Relaxed structures: GaInPSb

A uniaxial stress strained GaInPSb along [0001]. Positive strain is tensile. Indices refer to the conventional cell of the ordered crystal (R3m). The atoms and the rest of the lattice relaxed, so that the only stress is the imposed one.

GaInPSb (R3m), -1.6% uniaxial strain along [0001], relaxed in PBEsol (VASP):
{"group": "R3m", "cell": {"a": 4.253, "c": 20.406}, "sites": [["Ga", "3a", 0, 0, 0.9934], ["In", "3a", 0, 0, 0.5074], ["P", "3a", 0, 0, 0.8788], ["Sb", "3a", 0, 0, 0.3705]]}

GaInPSb (R3m), -0.8% uniaxial strain along [0001], relaxed in PBEsol (VASP):
{"group": "R3m", "cell": {"a": 4.246, "c": 20.572}, "sites": [["Ga", "3a", 0, 0, 0.9931], ["In", "3a", 0, 0, 0.5071], ["P", "3a", 0, 0, 0.8791], ["Sb", "3a", 0, 0, 0.3707]]}

GaInPSb (R3m), +0.8% uniaxial strain along [0001], relaxed in PBEsol (VASP):
{"group": "R3m", "cell": {"a": 4.232, "c": 20.904}, "sites": [["Ga", "3a", 0, 0, 0.9926], ["In", "3a", 0, 0, 0.5066], ["P", "3a", 0, 0, 0.8796], ["Sb", "3a", 0, 0, 0.3711]]}

GaInPSb (R3m), +1.6% uniaxial strain along [0001], relaxed in PBEsol (VASP):
{"group": "R3m", "cell": {"a": 4.226, "c": 21.07}, "sites": [["Ga", "3a", 0, 0, 0.0076], ["In", "3a", 0, 0, 0.4936], ["P", "3a", 0, 0, 0.1201], ["Sb", "3a", 0, 0, 0.6287]]}

GaInPSb (R3m), +1.6% uniaxial strain along [0001], other dimensions held, relaxed in PBEsol (VASP):
{"group": "R3m", "cell": {"a": 4.239, "c": 21.07}, "sites": [["Ga", "3a", 0, 0, 0.0075], ["In", "3a", 0, 0, 0.4935], ["P", "3a", 0, 0, 0.1201], ["Sb", "3a", 0, 0, 0.6288]]}
